Rb2CdO2 (I4/mmm)

The starting structure is a calculated one from the Alexandria database (agm002170261).

Method
We optimised the atoms and lattice with plane-wave HSE06 in VASP, keeping the symmetry. We then ran revTPSS (VASP) on the result. For comparison we relaxed it with r2SCAN (VASP) and the machine-learned potential MACE-MPA-0.

Computing times, on virtual CPUs of a shared Intel Xeon server
Method | k-points | One run
HSE06 (VASP) | 4×4×4 | 6 min on 4 CPUs
r2SCAN (VASP) | 7×7×7 | 1.7 min on 1 CPU
revTPSS (VASP) | 7×7×7 | 2.4 min on 1 CPU
mBEEF (VASP) | 7×7×7 | 2 min on 1 CPU
M11 (VASP) | 4×4×4 | 10 min on 4 CPUs
HSE06+BSE (VASP) | 7×7×7 | 14 min on 16 CPUs
MACE-MPA-0 | n/a | under 1 s on 1 CPU
One run is the wall time to compute the 5-atom cell from scratch, at fixed geometry with those k-points, plus any analysis of its bands, orbitals and charges, which differs between methods. Semilocal runs correct the energies, forces and stresses of HSE06 (VASP) for a coarse k-mesh, and a single run's time leaves them out. The time of a method with +BSE in its name includes its semilocal bands and screening, but not the run whose gap it borrows.

The HSE06 k-mesh is coarse, which can put its gap about 0.05 eV off.

Structure
Tetragonal, I4/mmm (No. 139), with a = 4.160 Å, c = 14.520 Å
O 4e (0, 0, 0.1355)
Rb 4e (0, 0, 0.3293)
Cd 2a (0, 0, 0)

Rb has 5 O at 2.82 to 2.99 Å.

Properties
Property | Method and value
Band gap (eV) | HSE06 gives 2.99, r2SCAN gives 2.01, revTPSS gives 1.86
Formation energy (eV/atom) | HSE06 gives −1.038, r2SCAN gives −1.212, MACE-MPA-0 gives −1.152
Volume per atom (Å³) | HSE06 gives 25.13, r2SCAN gives 24.47, MACE-MPA-0 gives 26.26
Bulk modulus (GPa) | MACE-MPA-0 gives 20
Harmonic-mean electron mass (m_e) | r2SCAN gives 0.682
Harmonic-mean hole mass (m_e) | r2SCAN gives 2.10
Shear modulus (GPa) | MACE-MPA-0 gives 10

In HSE06 the gap is direct; the valence edge is mainly O p; the conduction edge is mainly O p and Cd d. M11 typically makes a semiconductor's gap 4.2 eV too wide. The hybrid M11 in the program VASP disagrees on the band gap, giving 7.79 eV. Local-orbital LDA in the program SIESTA disagrees on the volume per atom, giving 22.20 Å³. Excitons were added by the Bethe-Salpeter equation (HSE06+BSE, in VASP), on r2SCAN bands moved rigidly to the gap of HSE06. In tests, such excitons' binding energies lay 10 to 90% above those of published calculations. The ions are held still. In a polar crystal their screening weakens the real binding, at times severalfold if it is well under 1 eV. HSE06's gap is often 1 to 3 eV too narrow in a wide-gap crystal, and about 1 eV in a thin film, which puts the excitons too low by as much, and an index up to 15% too high. In HSE06+BSE, the lowest direct exciton's binding energy is 1.33 eV and the lowest bright exciton's energy is 2.33 eV. The binding energy counts from the smallest direct gap, and that exciton is dark or weak.

Experiment
A sample of this composition has been made, with a cell that fits Pbcn (Baier et al., 1987).

Stability
At 0 K, PBEsol in the program Quantum ESPRESSO finds no imaginary vibration at the zone centre.